Hf4GaS8 (F-43m)

This crystal was modelled from Ti4GaS8 (F-43m) by replacing Ti by Hf.

r2SCAN: meta-GGA DFT (our DFT code), gave the structure
HSE06: hybrid DFT (our DFT code), relaxed for itself
PBEsol: plane-wave DFT (our DFT code), relaxed for itself

Computing times, on virtual CPUs of a shared AMD EPYC server
Method | k-points | One run
r2SCAN (our DFT code) | 5×5×5 | 50 s on 1 CPU
r2SCAN (VASP) | 5×5×5 | not given
PBEsol (our DFT code) | 5×5×5 | 34 s on 1 CPU
LAK (VASP) | 5×5×5 | not given
MS0 (VASP) | 5×5×5 | not given
HSE06 (our DFT code) | 5×5×5 | 56 s on 8 CPUs
One run is the wall time to compute the 13-atom cell from scratch, at fixed geometry with those k-points, plus any analysis of its bands, orbitals and charges, which differs between methods.

The formation energy's elemental references include the S8 molecule. HSE06 tends to make a metal's bands too wide and its moments too large, so a GGA is often nearer to measurement. The density of states is a broadened average over interpolated bands, and can be 20% or more from the value at the Fermi level itself.

The crystal is cubic (F-43m). Its primitive cell in extended XYZ format, in Å:
13
Lattice="0 5.1998 5.1998 5.1998 0 5.1998 5.1998 5.1998 0" pbc="T T T"
S 6.559 9.04 6.559
S 6.559 6.559 9.04
S 9.04 9.04 9.04
S 9.04 6.559 6.559
S 6.478 3.922 6.478
S 6.478 6.478 3.922
S 3.922 3.922 3.922
S 3.922 6.478 6.478
Hf 3.955 6.444 3.955
Hf 3.955 3.955 6.444
Hf 6.444 6.444 6.444
Hf 6.444 3.955 3.955
Ga 0 0 0

At 0 K, PBEsol finds no imaginary vibration at the zone centre.

Property | r2SCAN | HSE06 | PBEsol
Formation energy (eV/atom) | −1.604 | −1.518 | −1.439
Volume per atom (Å³) | 21.63 | 21.78 | 20.74
Bulk modulus (GPa) | 49 | 39 | 51
Density of states within 0.4 eV of E_F (states/eV per atom) | 0.39 | 0.34 | 0.40
Shear modulus (GPa) | 26 | 22 | 25
Debye temperature from elasticity (K) | 245 | 226 | 239

It has no band gap in r2SCAN, and the states at the Fermi level are mainly Hf d. It has none in HSE06 either. Local-orbital BLYP in the program SIESTA disagrees on the volume per atom, giving 24.65 Å³.